Relaxed structures: Zr3Au

In Zr3Au, one Au atom in 8 was replaced by Li or Ni. All runs used one cell of 32 atoms, in which the atoms and the lattice relaxed.

Zr3Au (P4/mmm), relaxed in BEEF-vdW (VASP):
{"group": "P4/mmm", "cell": {"a": 3.257, "c": 8.245}, "sites": [["Au", "1b", 0, 0, 0.5], ["Zr", "1a", 0, 0, 0], ["Zr", "2h", 0.5, 0.5, 0.2636]]}

Zr3Au (P4/mmm), relaxed in HSE06 (our DFT code):
{"group": "P4/mmm", "cell": {"a": 3.229, "c": 8.261}, "sites": [["Au", "1b", 0, 0, 0.5], ["Zr", "1a", 0, 0, 0], ["Zr", "2h", 0.5, 0.5, 0.2666]]}

Li substituting for Au in Zr3Au (P4/mmm), 1 in 8, relaxed in r2SCAN (our DFT code):
{"group": "I4/mmm", "cell": {"a": 9.133, "c": 16.508}, "sites": [["Au", "2b", 0, 0, 0.5], ["Au", "4c", 0, 0.5, 0], ["Au", "8h", 0.2412, 0.2412, 0], ["Li", "2a", 0, 0, 0], ["Zr", "4d", 0, 0.5, 0.25], ["Zr", "4e", 0, 0, 0.249], ["Zr", "8f", 0.25, 0.25, 0.25], ["Zr", "16n", 0, 0.2497, 0.384], ["Zr", "16n", 0, 0.2506, 0.1176]]}

Li substituting for Au in Zr3Au (P4/mmm), 1 in 8, relaxed in PBEsol (our DFT code):
{"group": "I4/mmm", "cell": {"a": 9.039, "c": 16.261}, "sites": [["Au", "2b", 0, 0, 0.5], ["Au", "4c", 0, 0.5, 0], ["Au", "8h", 0.2431, 0.2431, 0], ["Li", "2a", 0, 0, 0], ["Zr", "4d", 0, 0.5, 0.25], ["Zr", "4e", 0, 0, 0.2493], ["Zr", "8f", 0.25, 0.25, 0.25], ["Zr", "16n", 0, 0.2498, 0.3835], ["Zr", "16n", 0, 0.2501, 0.118]]}

Li substituting for Au in Zr3Au (P4/mmm), 1 in 8, relaxed in BEEF-vdW (VASP):
{"group": "I4/mmm", "cell": {"a": 9.165, "c": 16.61}, "sites": [["Au", "2b", 0, 0, 0.5], ["Au", "4c", 0, 0.5, 0], ["Au", "8h", 0.2421, 0.2421, 0], ["Li", "2a", 0, 0, 0], ["Zr", "4d", 0, 0.5, 0.25], ["Zr", "4e", 0, 0, 0.2498], ["Zr", "8f", 0.25, 0.25, 0.25], ["Zr", "16n", 0, 0.2497, 0.1193], ["Zr", "16n", 0, 0.25, 0.3823]]}

Li substituting for Au in Zr3Au (P4/mmm), 1 in 8, relaxed in HSE06 (our DFT code):
{"group": "I4/mmm", "cell": {"a": 9.104, "c": 16.596}, "sites": [["Au", "2b", 0, 0, 0.5], ["Au", "4c", 0, 0.5, 0], ["Au", "8h", 0.2431, 0.2431, 0], ["Li", "2a", 0, 0, 0], ["Zr", "4d", 0, 0.5, 0.25], ["Zr", "4e", 0, 0, 0.2485], ["Zr", "8f", 0.25, 0.25, 0.25], ["Zr", "16n", 0, 0.2497, 0.3834], ["Zr", "16n", 0, 0.2505, 0.1176]]}

Ni substituting for Au in Zr3Au (P4/mmm), 1 in 8, relaxed in r2SCAN (our DFT code):
{"group": "I4/mmm", "cell": {"a": 9.158, "c": 16.299}, "sites": [["Au", "2b", 0, 0, 0.5], ["Au", "4c", 0, 0.5, 0], ["Au", "8h", 0.2474, 0.2474, 0], ["Ni", "2a", 0, 0, 0], ["Zr", "4d", 0, 0.5, 0.25], ["Zr", "4e", 0, 0, 0.25], ["Zr", "8f", 0.25, 0.25, 0.25], ["Zr", "16n", 0, 0.2452, 0.1141], ["Zr", "16n", 0, 0.2503, 0.3841]]}

Ni substituting for Au in Zr3Au (P4/mmm), 1 in 8, relaxed in PBEsol (our DFT code):
{"group": "I4/mmm", "cell": {"a": 9.079, "c": 16.013}, "sites": [["Au", "2b", 0, 0, 0.5], ["Au", "4c", 0, 0.5, 0], ["Au", "8h", 0.2487, 0.2487, 0], ["Ni", "2a", 0, 0, 0], ["Zr", "4d", 0, 0.5, 0.25], ["Zr", "4e", 0, 0, 0.25], ["Zr", "8f", 0.25, 0.25, 0.25], ["Zr", "16n", 0, 0.2451, 0.1145], ["Zr", "16n", 0, 0.2504, 0.3834]]}

Ni substituting for Au in Zr3Au (P4/mmm), 1 in 8, relaxed in BEEF-vdW (VASP):
{"group": "I4/mmm", "cell": {"a": 9.203, "c": 16.356}, "sites": [["Au", "2b", 0, 0, 0.5], ["Au", "4c", 0, 0.5, 0], ["Au", "8h", 0.2481, 0.2481, 0], ["Ni", "2a", 0, 0, 0], ["Zr", "4d", 0, 0.5, 0.25], ["Zr", "4e", 0, 0, 0.25], ["Zr", "8f", 0.25, 0.25, 0.25], ["Zr", "16n", 0, 0.2453, 0.1158], ["Zr", "16n", 0, 0.2503, 0.3823]]}

Ni substituting for Au in Zr3Au (P4/mmm), 1 in 8, relaxed in HSE06 (our DFT code):
{"group": "I4/mmm", "cell": {"a": 9.119, "c": 16.417}, "sites": [["Au", "2b", 0, 0, 0.5], ["Au", "4c", 0, 0.5, 0], ["Au", "8h", 0.248, 0.248, 0], ["Ni", "2a", 0, 0, 0], ["Zr", "4d", 0, 0.5, 0.25], ["Zr", "4e", 0, 0, 0.2499], ["Zr", "8f", 0.25, 0.25, 0.25], ["Zr", "16n", 0, 0.2455, 0.1144], ["Zr", "16n", 0, 0.2503, 0.3837]]}
